Relaxed structures: Sc4BBrCl4

One point defect at a time was put into Sc4BBrCl4: Sc vacancy (next to 2 B, 2 Br and 2 Cl); B interstitial. The perfect cell has 30 atoms. Its lattice was held, and the atoms relaxed.

A neutral Sc vacancy (next to 2 B, 2 Br and 2 Cl) in Sc4BBrCl4 (C2/m), 30-atom cell, relaxed in r2SCAN:
29
Lattice="-1.795 3.6098 7.3995 -8.0444 5.4147 0.0318 -8.0444 -5.4147 0.0318" pbc="T T T"
Sc -5.898 -1.827 0.641
Sc -5.8 1.807 0.573
Sc -13.94 0.016 0.679
Cl -3.093 1.807 1.104
Cl -11.043 0.002 1.188
Cl -11.042 3.605 1.198
Sc -8.395 0.001 1.538
Sc -8.394 3.599 1.54
Cl -5.931 0.011 2.401
Cl -13.859 1.803 2.409
Cl -5.933 3.597 2.41
Br -8.938 1.801 3.698
Br -8.951 -1.741 3.772
Br -8.943 5.388 3.779
Cl -3.961 1.817 5.05
Cl -11.971 -0.004 5.129
Cl -12.004 3.6 5.082
Sc -9.475 3.628 5.838
Sc -9.47 7.226 5.821
Sc -9.485 -0.034 5.901
Cl -6.837 0 6.334
Cl -14.857 1.848 6.343
Cl -6.811 3.564 6.312
Sc -12.021 1.807 6.923
Sc -3.98 3.604 6.903
Sc -12.054 5.418 6.873
B -9.814 1.896 7.309
B -9.815 8.928 7.321
B -9.829 5.418 7.418

A neutral Sc vacancy (next to 2 B, 2 Br and 2 Cl) in Sc4BBrCl4 (C2/m), 30-atom cell, relaxed in PBEsol:
29
Lattice="-1.7496 3.5578 7.3334 -7.9195 5.3367 0.0125 -7.9195 -5.3367 0.0125" pbc="T T T"
Sc -5.693 1.781 0.546
Sc -5.772 -1.804 0.615
Sc -13.691 0.021 0.636
Cl -3.048 1.782 1.116
Cl -10.881 -0.001 1.175
Cl -10.881 3.555 1.184
Sc -8.27 0.004 1.517
Sc -8.27 3.545 1.522
Cl -5.838 0.013 2.364
Cl -13.639 1.779 2.363
Cl -5.84 3.543 2.372
Br -8.796 -1.73 3.716
Br -8.796 1.772 3.653
Br -8.789 5.317 3.721
Cl -11.772 -0.004 5.044
Cl -3.883 1.794 5.001
Cl -11.801 3.546 5.012
Sc -9.307 7.121 5.746
Sc -9.312 -0.029 5.805
Sc -9.311 3.575 5.758
Cl -6.7 -0.001 6.233
Cl -14.6 1.822 6.236
Cl -6.679 3.513 6.222
Sc -11.847 1.774 6.838
Sc -3.929 3.56 6.839
Sc -11.881 5.339 6.796
B -9.646 1.863 7.238
B -9.663 5.341 7.33
B -9.648 8.806 7.251

A neutral B interstitial in Sc4BBrCl4 (C2/m), 30-atom cell, relaxed in r2SCAN:
31
Lattice="-1.795 3.6098 7.3995 -8.0444 5.4147 0.0318 -8.0444 -5.4147 0.0318" pbc="T T T"
B -7.909 -1.747 0.051
B -7.328 3.667 0.073
Sc -5.741 -1.747 0.62
Sc -13.805 -0.182 0.635
Sc -5.761 2.102 0.602
Cl -11.081 3.666 1.2
Cl -10.986 0.035 1.276
Cl -2.938 1.889 1.26
Sc -8.32 -3.607 1.502
Sc -8.326 0.128 1.497
Sc -8.563 3.634 1.829
Cl -5.876 0.126 2.353
Cl -13.918 1.796 2.387
Cl -5.771 3.671 2.651
Br -8.771 -1.71 3.691
Br -8.838 1.813 3.84
Br -8.779 5.489 3.78
Cl -11.853 0.065 5.026
Cl -11.852 3.662 5.006
Cl -4.198 1.854 5.106
Sc -9.789 7.322 5.45
Sc -9.45 0.01 5.961
Sc -9.445 3.702 5.956
Cl -14.442 1.863 6.288
Cl -6.782 -0.027 6.351
Cl -6.781 3.749 6.351
Sc -11.922 1.864 6.898
Sc -4.03 3.793 6.877
Sc -12.068 5.347 6.9
B -9.818 5.676 7.405
B -9.821 8.878 7.412

A neutral B interstitial in Sc4BBrCl4 (C2/m), 30-atom cell, relaxed in PBEsol:
31
Lattice="-1.7496 3.5578 7.3334 -7.9195 5.3367 0.0125 -7.9195 -5.3367 0.0125" pbc="T T T"
B -7.802 -1.721 0.029
B -7.222 3.614 0.047
Sc -5.629 -1.722 0.588
Sc -13.567 -0.16 0.597
Sc -5.645 2.052 0.579
Cl -10.816 0.035 1.241
Cl -2.895 1.864 1.247
Cl -10.907 3.611 1.204
Sc -8.183 -3.558 1.488
Sc -8.186 0.133 1.476
Sc -8.408 3.573 1.821
Cl -5.769 0.121 2.32
Cl -13.685 1.775 2.338
Cl -5.724 3.613 2.609
Br -8.627 -1.671 3.62
Br -8.615 5.41 3.728
Br -8.713 1.773 3.793
Cl -11.663 0.054 4.983
Cl -4.122 1.833 5.034
Cl -11.658 3.616 4.963
Sc -9.611 7.223 5.361
Sc -9.272 0.001 5.885
Sc -9.264 3.655 5.871
Cl -14.242 1.839 6.172
Cl -6.65 -0.021 6.257
Cl -6.648 3.687 6.256
Sc -11.755 1.837 6.814
Sc -3.975 3.702 6.827
Sc -11.886 5.307 6.825
B -9.638 5.581 7.314
B -9.643 8.762 7.326
